Relaxed structures from a DFT study of As on Sb's site in AlSb (F-43m); neutral

They can include metastable forms, forms that only their symmetry keeps from distorting, and reference structures, such as a clean host or a free molecule. Many lattices were held, and may come from another functional.

A supercell with the defect (32 Al, 1 As and 31 Sb atoms), relaxed in r2SCAN:
64
Lattice="0 12.3673 0 -12.3673 0 0 0 0 12.3673" pbc="T T T"
Al -6.189 -0.001 0.001
Al -3.089 3.091 0
Al -6.197 6.171 0.001
Al -0.001 6.18 0.002
Al -9.277 9.281 -0.001
Al -3.079 9.289 0.001
Al -12.279 0.088 0.089
Al -9.365 3.005 0.087
As -10.822 1.547 1.546
Sb -4.639 1.546 1.546
Sb -7.759 4.61 1.541
Sb -1.52 4.609 1.549
Sb -10.822 7.731 1.546
Sb -4.638 7.729 1.546
Sb -1.519 10.851 1.543
Sb -7.759 10.85 1.55
Al -9.364 0.089 3.004
Al -12.279 3.006 3.004
Al -3.088 0.001 3.092
Al -6.189 3.093 3.09
Al -9.276 6.181 3.091
Al -3.079 6.171 3.09
Al -6.197 9.289 3.09
Al 0 9.282 3.092
Sb -7.759 1.544 4.608
Sb -1.516 1.548 4.608
Sb -10.825 4.612 4.609
Sb -4.638 4.635 4.636
Sb -7.731 7.729 4.637
Sb -1.544 7.73 4.636
Sb -4.638 10.823 4.637
Sb -10.819 10.853 4.61
Al -6.197 0.003 6.17
Al 0 0.001 6.181
Al -9.277 3.093 6.178
Al -3.078 3.089 6.169
Al -6.183 6.183 6.184
Al 0.001 6.172 6.171
Al -9.277 9.29 6.17
Al -3.092 9.275 6.184
Sb -10.821 1.547 7.73
Sb -4.637 1.545 7.73
Sb -7.731 4.635 7.73
Sb -1.545 4.635 7.729
Sb -10.821 7.73 7.73
Sb -4.638 7.729 7.73
Sb -7.731 10.823 7.73
Sb -1.545 10.823 7.731
Al -9.275 0.001 9.28
Al -3.078 0.003 9.29
Al -6.198 3.089 9.289
Al 0.001 3.093 9.281
Al -9.277 6.171 9.288
Al -3.092 6.183 9.275
Al -12.365 9.289 9.288
Al -6.183 9.276 9.275
Sb -4.638 4.636 10.823
Sb -7.731 7.73 10.823
Sb -1.545 7.73 10.823
Sb -4.638 10.823 10.823
Sb -10.825 10.851 10.849
Sb -7.759 1.548 10.853
Sb -1.516 1.544 10.853
Sb -10.819 4.612 10.851

A supercell with the defect (108 Al, 1 As and 107 Sb atoms), relaxed in r2SCAN:
216
Lattice="0 18.5509 0 -18.5509 0 0 0 0 18.5509" pbc="T T T"
Al -12.373 0 0
Al -6.187 0.005 0.004
Al -9.278 3.09 0
Al -3.087 3.094 -0.001
Al -6.183 6.181 -0.001
Al -0.001 6.182 0
Al -15.463 9.28 0
Al -9.281 9.271 0.001
Al -3.091 9.274 0.001
Al -12.368 12.372 0.003
Al -6.177 12.375 0.004
Al -0.002 12.381 0.008
Al -15.459 15.469 -0.001
Al -9.279 15.46 0.002
Al -3.074 15.49 0.003
Al -18.462 0.095 0.095
Al -15.551 3.002 0.09
As -17.005 1.548 1.547
Sb -10.825 1.546 1.546
Sb -4.635 1.545 1.546
Sb -13.948 4.605 1.543
Sb -7.73 4.634 1.543
Sb -1.512 4.604 1.545
Sb -17.004 7.728 1.545
Sb -10.837 7.714 1.538
Sb -4.625 7.712 1.545
Sb -13.915 10.823 1.547
Sb -7.729 10.821 1.547
Sb -1.546 10.824 1.546
Sb -4.625 13.932 1.545
Sb -13.948 17.04 1.549
Sb -7.731 17.005 1.547
Sb -1.515 17.041 1.546
Sb -17.006 13.929 1.552
Sb -10.837 13.93 1.553
Al -15.551 0.093 3.001
Al -18.46 3.002 3.001
Al -9.278 0 3.09
Al -3.088 0 3.094
Al -12.374 3.093 3.091
Al -6.186 3.086 3.086
Al -15.458 6.18 3.091
Al -9.281 6.178 3.084
Al -3.071 6.158 3.085
Al -18.549 9.276 3.089
Al -12.369 9.272 3.088
Al -6.178 9.266 3.088
Al -15.463 12.372 3.09
Al -9.282 12.373 3.089
Al -3.092 12.371 3.091
Al -12.392 15.483 3.093
Al -6.184 15.461 3.093
Al -0.004 15.471 3.098
Sb -13.947 1.544 4.605
Sb -7.73 1.543 4.636
Sb -1.511 1.545 4.604
Sb -17.005 4.605 4.603
Sb -10.824 4.635 4.636
Sb -4.631 4.625 4.627
Sb -13.913 7.727 4.636
Sb -7.728 7.716 4.629
Sb -1.541 7.72 4.627
Sb -17.005 10.822 4.638
Sb -10.822 10.818 4.635
Sb -4.636 10.818 4.635
Sb -13.915 13.915 4.637
Sb -7.73 13.912 4.637
Sb -1.546 13.915 4.638
Sb -17.003 17.042 4.609
Sb -10.824 17.006 4.637
Sb -4.636 17.005 4.638
Al -12.393 -0.002 6.159
Al -6.182 -0.001 6.182
Al -0.001 0 6.181
Al -15.459 3.093 6.178
Al -9.281 3.085 6.178
Al -3.068 3.086 6.157
Al -12.368 6.182 6.183
Al -6.181 6.169 6.175
Al 0.001 6.159 6.158
Al -15.461 9.273 6.181
Al -9.274 9.266 6.175
Al -3.087 9.268 6.177
Al -18.549 12.371 6.184
Al -12.368 12.366 6.182
Al -6.184 12.362 6.183
Al -15.459 15.482 6.162
Al -9.277 15.459 6.183
Al -3.092 15.458 6.184
Sb -17.004 1.545 7.728
Sb -10.839 1.539 7.712
Sb -4.62 1.544 7.712
Sb -13.914 4.636 7.728
Sb -7.729 4.624 7.724
Sb -1.539 4.626 7.721
Sb -17.01 7.713 7.713
Sb -10.821 7.726 7.729
Sb -4.634 7.716 7.72
Sb -13.915 10.82 7.729
Sb -7.728 10.808 7.724
Sb -1.545 10.819 7.727
Sb -17.002 13.931 7.718
Sb -10.821 13.911 7.73
Sb -4.639 13.911 7.73
Sb -13.915 17.006 7.728
Sb -7.73 17.006 7.73
Sb -1.545 17.004 7.729
Al -15.459 0.001 9.275
Al -9.282 0.003 9.269
Al -3.089 0 9.274
Al -18.547 3.089 9.276
Al -12.369 3.089 9.272
Al -6.175 3.084 9.268
Al -15.461 6.182 9.272
Al -9.272 6.177 9.271
Al -3.085 6.175 9.269
Al -18.548 9.269 9.269
Al -12.367 9.274 9.275
Al -6.177 9.266 9.27
Al -15.461 12.374 9.269
Al -9.272 12.361 9.271
Al -3.09 12.366 9.276
Al -12.367 15.459 9.275
Al -6.183 15.46 9.277
Al 0.001 15.462 9.276
Sb -13.914 1.546 10.823
Sb -7.73 1.544 10.822
Sb -1.545 1.546 10.822
Sb -17.005 4.638 10.823
Sb -10.822 4.634 10.82
Sb -4.636 4.634 10.819
Sb -13.916 7.728 10.822
Sb -7.729 7.726 10.819
Sb -1.544 7.727 10.82
Sb -17.005 10.821 10.822
Sb -10.821 10.82 10.821
Sb -4.638 10.819 10.82
Sb -13.915 13.914 10.822
Sb -7.73 13.911 10.82
Sb -1.545 13.915 10.823
Sb -17.005 17.008 10.824
Sb -10.822 17.007 10.822
Sb -4.637 17.007 10.823
Al -18.546 0.008 12.372
Al -12.368 0.002 12.371
Al -6.176 0.004 12.376
Al -15.461 3.091 12.37
Al -9.283 3.088 12.374
Al -3.09 3.092 12.37
Al -18.549 6.185 12.372
Al -12.368 6.182 12.367
Al -6.183 6.181 12.365
Al -15.462 9.27 12.374
Al -9.274 9.274 12.365
Al -3.09 9.276 12.366
Al -18.548 12.375 12.374
Al -12.368 12.367 12.367
Al -6.182 12.367 12.367
Al -15.461 15.462 12.371
Al -9.274 15.459 12.366
Al -3.088 15.465 12.372
Sb -4.623 1.547 13.931
Sb -17.005 1.552 13.925
Sb -10.838 1.55 13.932
Sb -13.915 4.637 13.916
Sb -7.73 4.636 13.913
Sb -1.545 4.639 13.915
Sb -17.004 7.719 13.933
Sb -10.822 7.73 13.913
Sb -4.638 7.729 13.913
Sb -13.916 10.823 13.915
Sb -7.729 10.821 13.913
Sb -1.545 10.823 13.916
Sb -17.012 13.932 13.93
Sb -10.821 13.913 13.914
Sb -4.637 13.916 13.915
Sb -13.915 17.007 13.916
Sb -7.729 17.007 13.915
Sb -1.544 17.018 13.92
Al -15.458 0.001 15.466
Al -9.278 0.001 15.461
Al -3.07 0.007 15.486
Al -12.392 3.093 15.484
Al -6.183 3.093 15.461
Al -0.002 3.099 15.469
Al -15.459 6.164 15.481
Al -9.277 6.183 15.459
Al -3.092 6.185 15.459
Al -12.368 9.276 15.46
Al -6.183 9.277 15.46
Al 0.002 9.281 15.466
Al -15.462 12.374 15.461
Al -9.274 12.368 15.46
Al -3.088 12.374 15.464
Al -12.367 15.46 15.46
Al -6.181 15.464 15.463
Al 0 15.49 15.483
Sb -13.947 1.548 17.04
Sb -7.731 1.547 17.005
Sb -1.512 1.547 17.041
Sb -17.003 4.61 17.04
Sb -10.825 4.636 17.007
Sb -4.636 4.637 17.005
Sb -13.916 7.73 17.007
Sb -7.73 7.729 17.006
Sb -1.545 7.73 17.006
Sb -17.009 10.834 17.012
Sb -10.822 10.823 17.008
Sb -4.636 10.823 17.008
Sb -13.914 13.917 17.007
Sb -7.729 13.915 17.008
Sb -1.546 13.929 17.011
Sb -17.009 17.044 17.042
Sb -10.823 17.006 17.007
Sb -4.638 17.017 17.011
Al -12.392 6.162 18.549

A supercell with the defect (32 Al, 1 As and 31 Sb atoms), relaxed in HSE06 with r2SCAN's correction to the forces for the k-mesh:
64
Lattice="0 12.3073 0 -12.3073 0 0 0 0 12.3073" pbc="T T T"
Al -6.159 0.001 0.001
Al -3.073 3.078 0.001
Al -6.168 6.143 0.002
Al 0 6.151 -0.001
Al -9.232 9.237 0.002
Al -3.064 9.244 0.001
Al -12.225 0.084 0.082
Al -9.314 2.996 0.082
As -10.769 1.538 1.538
Sb -4.615 1.538 1.539
Sb -7.721 4.589 1.536
Sb -1.511 4.588 1.541
Sb -10.77 7.692 1.539
Sb -4.615 7.692 1.538
Sb -7.719 10.797 1.543
Sb -1.511 10.796 1.536
Al -9.313 0.084 2.995
Al -12.224 2.995 2.994
Al -3.073 -0.001 3.076
Al -6.158 3.077 3.074
Al -3.063 6.142 3.074
Al -9.23 6.151 3.077
Al -6.165 9.243 3.075
Al 0 9.235 3.076
Sb -7.719 1.538 4.588
Sb -1.511 1.539 4.587
Sb -10.771 4.588 4.588
Sb -4.614 4.612 4.611
Sb -7.693 7.692 4.614
Sb -1.538 7.692 4.615
Sb -10.768 10.796 4.588
Sb -4.615 10.77 4.615
Al -6.166 0.003 6.14
Al 0.001 0.001 6.149
Al -9.231 3.078 6.15
Al -3.064 3.073 6.138
Al -12.305 6.141 6.14
Al -9.233 9.244 6.14
Al -6.153 6.152 6.154
Al -3.076 9.232 6.157
Sb -10.769 1.539 7.692
Sb -4.616 1.539 7.692
Sb -7.696 4.613 7.695
Sb -1.537 4.611 7.689
Sb -10.769 7.692 7.692
Sb -4.616 7.692 7.693
Sb -7.696 10.773 7.691
Sb -1.535 10.774 7.696
Al -9.231 0.002 9.235
Al -3.064 0.005 9.244
Al -6.167 3.074 9.243
Al 0.001 3.077 9.233
Al -9.234 6.143 9.244
Al -3.078 6.151 9.23
Al -12.304 9.243 9.243
Al -6.155 9.232 9.23
Sb -7.72 1.542 10.798
Sb -1.511 1.538 10.797
Sb -10.768 4.588 10.796
Sb -4.619 4.612 10.773
Sb -7.697 7.694 10.773
Sb -1.538 7.692 10.769
Sb -10.772 10.797 10.797
Sb -4.616 10.773 10.772

A supercell with the defect (32 Al, 1 As and 31 Sb atoms), relaxed in PBEsol with r2SCAN's correction to the forces for the k-mesh:
64
Lattice="0 12.3379 0 -12.3379 0 0 0 0 12.3379" pbc="T T T"
Al -6.175 0.002 0.001
Al -3.078 3.083 0.001
Al -12.336 6.163 0.001
Al -6.182 6.156 0.002
Al -9.255 9.26 0.001
Al -3.071 9.267 0.002
Al -12.251 0.087 0.087
Al -9.34 2.997 0.087
As -10.796 1.542 1.542
Sb -4.627 1.542 1.542
Sb -7.74 4.598 1.538
Sb -1.513 4.598 1.547
Sb -10.796 7.711 1.542
Sb -4.627 7.711 1.542
Sb -7.74 10.825 1.547
Sb -1.513 10.825 1.538
Al -9.34 0.087 2.997
Al -12.251 2.997 2.997
Al -3.078 0.002 3.083
Al -6.175 3.083 3.083
Al -9.255 6.163 3.083
Al -3.071 6.156 3.082
Al -12.336 9.26 3.083
Al -6.182 9.267 3.082
Sb -7.74 1.537 4.598
Sb -1.513 1.547 4.598
Sb -10.801 4.598 4.598
Sb -4.628 4.622 4.623
Sb -7.716 7.71 4.623
Sb -1.538 7.712 4.623
Sb -10.791 10.825 4.598
Sb -4.626 10.8 4.623
Al -12.336 0.002 6.163
Al -6.182 0.002 6.156
Al -9.255 3.083 6.163
Al -3.071 3.083 6.156
Al -12.336 6.156 6.156
Al -6.17 6.168 6.168
Al -9.255 9.267 6.156
Al -3.083 9.254 6.168
Sb -10.796 1.542 7.711
Sb -4.627 1.542 7.711
Sb -7.716 4.622 7.71
Sb -1.538 4.622 7.712
Sb -10.796 7.711 7.711
Sb -4.627 7.711 7.711
Sb -7.716 10.8 7.712
Sb -1.538 10.8 7.71
Al -9.255 0.002 9.259
Al -3.071 0.002 9.266
Al -12.336 3.083 9.259
Al -6.182 3.083 9.266
Al -9.255 6.156 9.266
Al -3.083 6.168 9.254
Al -12.336 9.267 9.266
Al -6.17 9.254 9.254
Sb -7.74 1.547 10.825
Sb -1.513 1.537 10.825
Sb -10.791 4.598 10.825
Sb -4.626 4.622 10.8
Sb -7.716 7.712 10.8
Sb -1.538 7.71 10.8
Sb -10.801 10.825 10.825
Sb -4.628 10.8 10.8
